Relaxed structures: Rb2MgCdAs2

In Rb2MgCdAs2, every Mg atom was replaced by Be, Ca or Sr. Each began in the structure of Rb2MgCdAs2, and the atoms and the lattice relaxed within its symmetry.

Rb2MgCdAs2 (P-4m2), relaxed in PBEsol (VASP):
{"group": "P-4m2", "cell": {"a": 4.56, "c": 8.175}, "sites": [["As", "2g", 0, 0.5, 0.8096], ["Cd", "1b", 0.5, 0.5, 0], ["Mg", "1a", 0, 0, 0], ["Rb", "2g", 0, 0.5, 0.3519]]}

Rb2MgCdAs2 (P-4m2), relaxed in LDA (SIESTA):
{"group": "P-4m2", "cell": {"a": 4.489, "c": 7.998}, "sites": [["As", "2g", 0, 0.5, 0.805], ["Cd", "1b", 0.5, 0.5, 0], ["Mg", "1a", 0, 0, 0], ["Rb", "2g", 0, 0.5, 0.3544]]}

Rb2BeCdAs2 (P-4m2), unstable to distortion according to a learned potential, relaxed in PBEsol (VASP):
{"group": "P-4m2", "cell": {"a": 4.365, "c": 8.206}, "sites": [["As", "2g", 0, 0.5, 0.8201], ["Be", "1a", 0, 0, 0], ["Cd", "1b", 0.5, 0.5, 0], ["Rb", "2g", 0, 0.5, 0.3446]]}

Rb2CaCdAs2 (P-4m2), relaxed in PBEsol (VASP):
{"group": "P-4m2", "cell": {"a": 4.759, "c": 8.107}, "sites": [["As", "2g", 0, 0.5, 0.8035], ["Ca", "1a", 0, 0, 0], ["Cd", "1b", 0.5, 0.5, 0], ["Rb", "2g", 0, 0.5, 0.3582]]}

Rb2SrCdAs2 (P-4m2), relaxed in r2SCAN (VASP):
{"group": "P-4m2", "cell": {"a": 4.96, "c": 8.214}, "sites": [["As", "2g", 0, 0.5, 0.7976], ["Cd", "1b", 0.5, 0.5, 0], ["Rb", "2g", 0, 0.5, 0.361], ["Sr", "1a", 0, 0, 0]]}

Rb2SrCdAs2 (P-4m2), relaxed in PBEsol (VASP):
{"group": "P-4m2", "cell": {"a": 4.898, "c": 8.133}, "sites": [["As", "2g", 0, 0.5, 0.7963], ["Cd", "1b", 0.5, 0.5, 0], ["Rb", "2g", 0, 0.5, 0.3601], ["Sr", "1a", 0, 0, 0]]}

Rb2SrCdAs2 (P-4m2), relaxed in LDA (SIESTA):
{"group": "P-4m2", "cell": {"a": 4.805, "c": 7.97}, "sites": [["As", "2g", 0, 0.5, 0.792], ["Cd", "1b", 0.5, 0.5, 0], ["Rb", "2g", 0, 0.5, 0.3581], ["Sr", "1a", 0, 0, 0]]}
